V2AuAl2 (I4/mmm)

V2AuAl2 was derived from V2NiAl2 (I4/mmm) by replacing Ni by Au.

How was it computed?
The DFT code relaxed the cell in r2SCAN, with the DFT code's soft PAW datasets, plane waves to 500 eV, Gaussian smearing of 0.1 eV. A copy was also relaxed with the hybrid HSE06.

Computing times, on virtual CPUs of a shared AMD EPYC server
Method | k-points | One run
r2SCAN | 12×12×12 | 33 s on 1 CPU
r2SCAN+rVV10 | 12×12×12 | 32 s on 1 CPU
HSE06 | 10×10×10 | 26 s on 8 CPUs
HSEsol+SOC | 10×10×10 | 82 s on 16 CPUs
One run is the wall time to compute the 5-atom cell from scratch, at fixed geometry with those k-points, plus any analysis of its bands, orbitals and charges, which differs between methods.

The plasma energy is the unscreened one, from the bands' slopes on the Fermi surface, which was sampled on a fine grid of its own, and not on the k-mesh. It is not the plasmon's energy, which is shifted by transitions between bands. Among metals that have been measured, Drude fits to optical data mostly come within 10% of such values for simple and noble metals. They are up to about 40% lower for transition metals and their compounds, and lower still for strongly correlated ones. The mean over directions is a root mean square, and can be far from the value in any one direction: here the values in the basal plane and along c differ by a factor of up to 2.1. Spin-orbit coupling can matter with Au: in tests on metals with 5d elements, it lowered the plasma energy by 5% typically and 17% at most. The resistivity is only the part that phonons cause in a perfect, ordered crystal, by the Boltzmann equation with harmonic phonons and no thermal expansion. In tests, half of 74 compounds measured 1.1 to 2 times r2SCAN's value, or 1.2 to 2.1 times PBEsol's, in part from their defects. A quarter measured more, carbides often several times as much, and a few about a third less than was computed. Spin-orbit coupling is left out, and can matter with Au: in tests with Ta, W, Re, Ir and Pt, leaving it out put the resistivity 4 to 36% low. The mean over directions is the inverse of the mean conductivity, and is near a polycrystal's value. HSE06 tends to make a metal's bands too wide and its moments too large, so a GGA is often nearer to measurement.

What does the calculation predict?
Formation energy (eV/atom): r2SCAN gives −0.335, HSE06 gives −0.376
Volume per atom (Å³): r2SCAN gives 14.66, HSE06 gives 14.57
Resistivity from phonons at 300 K (mean over directions), in μΩ cm: r2SCAN gives 14.8
Drude plasma energy (mean over directions), in eV: r2SCAN gives 4.24

It has no band gap in r2SCAN, and the states at the Fermi level are mainly V d. It has none in HSE06 or HSEsol+SOC either.

What is known of its stability?
At 0 K, r2SCAN finds no imaginary vibration in a supercell of 320 atoms.

Where are the atoms?
Tetragonal, I4/mmm (No. 139), with a = 3.176 Å, c = 14.535 Å
Al 4e (0, 0, 0.3925)
V 4e (0, 0, 0.2116)
Au 2a (0, 0, 0)